Crystal record: BeHg3Se2Te2 (Cmm2)

BeHg3Se2Te2 was derived from MgHg3Se2Te2 (Cmm2; itself made from CdHg3Te4 by substitution) by replacing Mg by Be.

The geometry is from r2SCAN (VASP, 450 eV cutoff) under symmetry constraints. Single-point runs followed with the hybrid HSE06 (VASP). Values from PBEsol (VASP) follow a separate relaxation.

Computing times, on virtual CPUs of a shared Intel Xeon server
Method | k-points | One run
r2SCAN (VASP) | 4×4×4 | not given
r2SCAN (GPAW) | 4×4×4 | 2.7 min on 8 CPUs
PBEsol (VASP) | 4×4×4 | not given
mBJ (VASP) | 4×4×4 | not given
revPBE0 (VASP) | 2×2×2 | not given
HSE06 (VASP) | 3×3×3 | not given
One run is the wall time to compute the 8-atom cell from scratch, at fixed geometry with those k-points, plus any analysis of its bands, orbitals and charges, which differs between methods. Semilocal runs correct the energies, forces and stresses of HSE06 (VASP) for a coarse k-mesh, and a single run's time leaves them out.

Spin-orbit coupling is left out of the properties listed below, though the crystal holds Hg and Te. The HSE06 k-mesh is coarse, which can put its gap about 0.1 eV off.

Band gap (eV): r2SCAN gives 0.36, HSE06 gives 0.78, PBEsol gives 0.11
Formation energy (eV/atom): r2SCAN gives −0.292, PBEsol gives −0.226
Volume per atom (Å³): r2SCAN gives 28.90, PBEsol gives 28.16
Harmonic-mean electron mass (m_e): r2SCAN gives 0.052, HSE06 gives 0.072
Harmonic-mean hole mass (m_e): r2SCAN gives 0.69, HSE06 gives 0.67
Highest TO phonon at Γ (cm⁻¹): PBEsol gives 456

In r2SCAN the gap is indirect. revPBE0 typically makes a semiconductor's gap 0.6 eV too wide. The hybrid revPBE0 in the program VASP disagrees on the band gap, giving 1.49 eV. GAM in the program VASP disagrees on the formation energy, giving 0.002 eV/atom.

At 0 K, PBEsol finds a vibration that is very soft or unstable.

The crystal is orthorhombic (Cmm2). Its primitive cell in POSCAR format:
BeHg3Se2Te2
1.0
4.3304 -4.3884 0
4.3304 4.3884 0
0 0 6.0831
Be Se Te Hg
1 2 2 3
Direct
0 0 0.9553
0.2259 0.2259 0.7728
0.7741 0.7741 0.7728
0.7808 0.2192 0.2208
0.2192 0.7808 0.2208
0 0.5 0.5179
0.5 0.5 0.0216
0.5 0 0.5179